Relaxed structures: Si3P4

In Si3P4, every Si atom was replaced by Ge, Sn or Pb. Each began in the structure of Si3P4, and the atoms and the lattice relaxed within its symmetry.

Si3P4 (P-43m), relaxed in PBEsol (VASP):
{"group": "P-43m", "cell": {"a": 5.031}, "sites": [["P", "4e", 0.2209, 0.2209, 0.2209], ["Si", "3c", 0, 0.5, 0.5]]}

Si3P4 (P-43m), relaxed in LDA (ABINIT):
{"group": "P-43m", "cell": {"a": 4.994}, "sites": [["P", "4e", 0.2204, 0.2204, 0.2204], ["Si", "3c", 0, 0.5, 0.5]]}

Si3P4 (P-43m), relaxed in r2SCAN+D3(BJ) (VASP):
{"group": "P-43m", "cell": {"a": 5.045}, "sites": [["P", "4e", 0.2263, 0.2263, 0.2263], ["Si", "3c", 0, 0.5, 0.5]]}

Ge3P4 (P-43m), relaxed in LDA (ABINIT):
{"group": "P-43m", "cell": {"a": 5.125}, "sites": [["Ge", "3c", 0, 0.5, 0.5], ["P", "4e", 0.2152, 0.2152, 0.2152]]}

Ge3P4 (P-43m), relaxed in r2SCAN+D3(BJ) (VASP):
{"group": "P-43m", "cell": {"a": 5.195}, "sites": [["Ge", "3c", 0, 0.5, 0.5], ["P", "4e", 0.2215, 0.2215, 0.2215]]}

Sn3P4 (P-43m), relaxed in LDA (ABINIT):
{"group": "P-43m", "cell": {"a": 5.486}, "sites": [["P", "4e", 0.2097, 0.2097, 0.2097], ["Sn", "3c", 0, 0.5, 0.5]]}

Sn3P4 (P-43m), relaxed in r2SCAN+D3(BJ) (VASP):
{"group": "P-43m", "cell": {"a": 5.578}, "sites": [["P", "4e", 0.2175, 0.2175, 0.2175], ["Sn", "3c", 0, 0.5, 0.5]]}

Pb3P4 (P-43m), relaxed in LDA (ABINIT):
{"group": "P-43m", "cell": {"a": 5.502}, "sites": [["P", "4e", 0.1505, 0.1505, 0.1505], ["Pb", "3c", 0, 0.5, 0.5]]}

Pb3P4 (P-43m), relaxed in r2SCAN+D3(BJ) (VASP):
{"group": "P-43m", "cell": {"a": 5.75}, "sites": [["P", "4e", 0.2104, 0.2104, 0.2104], ["Pb", "3c", 0, 0.5, 0.5]]}

Ge3P4 (P-43m), held on the lattice of Si3P4, relaxed in r2SCAN (VASP):
{"group": "P-43m", "cell": {"a": 5.076}, "sites": [["Ge", "3c", 0, 0.5, 0.5], ["P", "4e", 0.2167, 0.2167, 0.2167]]}

Ge3P4 (P-43m), held on the lattice of Si3P4, relaxed in PBEsol (VASP):
{"group": "P-43m", "cell": {"a": 5.032}, "sites": [["Ge", "3c", 0, 0.5, 0.5], ["P", "4e", 0.2094, 0.2094, 0.2094]]}

Ge3P4 (P-43m), held on the lattice of Si3P4, relaxed in LDA (ABINIT):
{"group": "P-43m", "cell": {"a": 4.994}, "sites": [["Ge", "3c", 0, 0.5, 0.5], ["P", "4e", 0.2088, 0.2088, 0.2088]]}

Ge3P4 (P-43m), held on the lattice of Si3P4, relaxed in r2SCAN+D3(BJ) (VASP):
{"group": "P-43m", "cell": {"a": 5.045}, "sites": [["Ge", "3c", 0, 0.5, 0.5], ["P", "4e", 0.2147, 0.2147, 0.2147]]}
